Computed properties of RePtS2Se2 (Cm)

This crystal was derived from TaPtS2Se2 (Cm; itself made from PtSe2 by substitution) by replacing Ta by Re.

r2SCAN+D3(BJ): meta-GGA DFT (VASP), gave the structure
HSE06+D3(BJ): hybrid DFT (VASP), at the r2SCAN+D3(BJ) geometry

Computing times, on virtual CPUs of a shared Intel Xeon server
Method | k-points | One run
r2SCAN+D3(BJ) (VASP) | 11×8×11 | not given
r2SCAN+D3(BJ) (GPAW) | 11×8×11 | 13 min on 8 CPUs
r2SCAN+rVV10 (VASP) | 11×8×11 | not given
HSE06+D3(BJ) (VASP) | 10×6×10 | not given
One run is the wall time to compute the 6-atom cell from scratch, at fixed geometry with those k-points, plus any analysis of its bands, orbitals and charges, which differs between methods. HSE06+D3(BJ) (VASP) takes its exact exchange from every second k-point along each axis.

A machine-learned potential finds that this structure, once disturbed, distorts and gains at least 78 meV per atom. The formation energy's elemental references include the S8 molecule. HSE06+D3(BJ) tends to make a metal's bands too wide and its moments too large, so a GGA is often nearer to measurement. The density of states is a broadened average over interpolated bands, and can be 20% or more from the value at the Fermi level itself.

The crystal is monoclinic (Cm). Its primitive cell in POSCAR format:
RePtS2Se2
1.0
0 3.5407 0
-3.0115 0 5.1224
6.5005 -1.7704 0.038
S Se Re Pt
2 2 1 1
Direct
0.3621 0.6894 0.7242
0.1308 0.7757 0.2616
0.6206 0.2979 0.2412
0.8886 0.2191 0.7771
0.4949 0.555 0.9897
0.0031 0.9629 0.0061

Formation energy (eV/atom): r2SCAN+D3(BJ) gives −0.223
Volume per atom (Å³): r2SCAN+D3(BJ) gives 19.72
Density of states at E_F (states/eV per atom): r2SCAN+D3(BJ) gives 0.62, HSE06+D3(BJ) gives 0.48

It has no band gap in r2SCAN+D3(BJ), and the states at the Fermi level are mainly Re d and Pt d. It has none in HSE06+D3(BJ) either.